Relaxed structures: Ti2Ag

Hydrostatic pressure was applied to Ti2Ag. The atoms and the lattice relaxed at each pressure.

Ti2Ag (I4/mmm), at 1.5 GPa, relaxed in PBEsol (VASP):
{"group": "I4/mmm", "cell": {"a": 2.878, "c": 11.847}, "sites": [["Ag", "2a", 0, 0, 0], ["Ti", "4e", 0, 0, 0.3285]]}

Ti2Ag (I4/mmm), at 3 GPa, relaxed in PBEsol (VASP):
{"group": "I4/mmm", "cell": {"a": 2.864, "c": 11.828}, "sites": [["Ag", "2a", 0, 0, 0], ["Ti", "4e", 0, 0, 0.3286]]}

Ti2Ag (I4/mmm), at 4.5 GPa, relaxed in PBEsol (VASP):
{"group": "I4/mmm", "cell": {"a": 2.85, "c": 11.813}, "sites": [["Ag", "2a", 0, 0, 0], ["Ti", "4e", 0, 0, 0.3287]]}
